Relaxed structures: GaAl2As2Sb

In GaAl2As2Sb, every Al atom was replaced by B or In. Each began in the structure of GaAl2As2Sb, and the atoms and the lattice relaxed within its symmetry.

GaIn2As2Sb (I-4m2), relaxed in LDA (GPAW):
{"group": "I-4m2", "cell": {"a": 4.263, "c": 18.057}, "sites": [["As", "4f", 0, 0.5, 0.072], ["Ga", "2a", 0, 0, 0], ["In", "4e", 0, 0, 0.3446], ["Sb", "2d", 0, 0.5, 0.75]]}
